Computed properties of MgAgN (F-43m)

This crystal was modelled from MgCuN (F-43m; itself made from LiMgBi by substitution) by replacing Cu by Ag.

Structure relaxed by PBE in the program ABINIT. Relaxed separately: the machine-learned potential PET-OMat-S and PBEsol (Quantum ESPRESSO).

Computing times, on virtual CPUs of a shared server
Method | k-points | One run
PBE (ABINIT) | 12×12×12 | 1.9 min on 4 CPUs
PBEsol (Quantum ESPRESSO) | 12×12×12 | not given
LAK (VASP) | 12×12×12 | not given
HSEsol (VASP) | 6×6×6 | not given
PET-OMat-S | n/a | under 1 s on 1 CPU
One run is the wall time to compute the 3-atom cell from scratch, at fixed geometry with those k-points, plus any analysis of its bands, orbitals and charges, which differs between methods.

A machine-learned potential finds that this structure, once disturbed, distorts and gains at least 226 meV per atom.

data_MgAgN
_symmetry_space_group_name_H-M 'F-43m'
_symmetry_Int_Tables_number 216
_cell_length_a 5.524
_cell_length_b 5.524
_cell_length_c 5.524
_cell_angle_alpha 90
_cell_angle_beta 90
_cell_angle_gamma 90
loop_
_atom_site_label
_atom_site_fract_x
_atom_site_fract_y
_atom_site_fract_z
N1 0.25 0.25 0.75
Mg1 0 0 0.5
Ag1 0 0 0

At 0 K, PET-OMat-S finds it unstable against strain. In PBE it is unstable against its elements.

Method | Formation energy (eV/atom) | Volume per atom (Å³)
PBE | 0.248 | 14.05
PET-OMat-S | 0.213 | 14.03
PBEsol | 0.170 | 13.45

It has no band gap in PBE.